Al2Ga2S5Se (C2)

Al2Ga2S5Se was built from In2Ga2S5Se (C2; itself made from In2S3 by substitution) by replacing In by Al.

How was it computed?
r2SCAN: meta-GGA DFT (VASP), gave the structure
HSE06: hybrid DFT (VASP), relaxed for itself
PBEsol: plane-wave DFT (VASP), relaxed for itself
PET-OMat-S+D3(BJ): machine-learned potential, relaxed for itself

Computing times, on virtual CPUs of a shared Intel Xeon server
Method | k-points | One run
r2SCAN (VASP) | 5×5×4 | not given
r2SCAN (GPAW) | 5×5×4 | 4.5 min on 2 CPUs
PBEsol (VASP) | 5×5×4 | not given
mBEEF (VASP) | 5×5×4 | not given
SCAN (VASP) | 5×5×4 | not given
B1WC (VASP) | 3×3×2 | not given
HSE06 (VASP) | 3×3×3 | not given
PET-OMat-S+D3(BJ) | n/a | under 1 s on 1 CPU
One run is the wall time to compute the 10-atom cell from scratch, at fixed geometry with those k-points, plus any analysis of its bands, orbitals and charges, which differs between methods. Semilocal runs correct the energies, forces and stresses of HSE06 (VASP) for a coarse k-mesh, and a single run's time leaves them out.

The formation energy's elemental references include the S8 molecule. The HSE06 k-mesh is coarse, which can put its gap about 0.05 eV off.

Where are the atoms?
The crystal is monoclinic, C2 (No. 5), with a = 10.709 Å, b = 6.123 Å, c = 6.679 Å, β = 123.7°. Its sites are S 4c (0.1543, 0.092, 0.500), 2a (0, 0.450, 0), 4c (0.3512, 0.397, 0.003); Ga 4c (0.0984, 0.248, 0.808); Se 2b (0, 0.561, 1/2); Al 4c (0.1070, 0.756, 0.297). Al has 5 S at 2.35 to 2.49 and 1 Se at 2.51 Å; Ga has 5 S at 2.40 to 2.62 and 1 Se at 2.57 Å.

What does the calculation predict?
Property | r2SCAN | HSE06 | PBEsol | PET-OMat-S+D3(BJ)
Band gap (eV) | 1.49 | 2.08 | 1.12 | n/a
Formation energy (eV/atom) | −0.878 | −0.822 | −0.786 | −0.843
Volume per atom (Å³) | 18.22 | 18.12 | 18.05 | 18.10
Bulk modulus (GPa) | 96 | n/a | 94 | 91
Harmonic-mean electron mass (m_e) | 0.460 | 0.471 | 0.431 | n/a
Harmonic-mean hole mass (m_e) | 0.65 | 0.62 | 0.61 | n/a
Shear modulus (GPa) | 43 | n/a | 41 | 38

In r2SCAN the gap is indirect; the valence edge is mainly S p and Se p; the conduction edge is mainly Ga s and S p.

What is known of its stability?
At 0 K, PBEsol finds no imaginary vibration at the zone centre.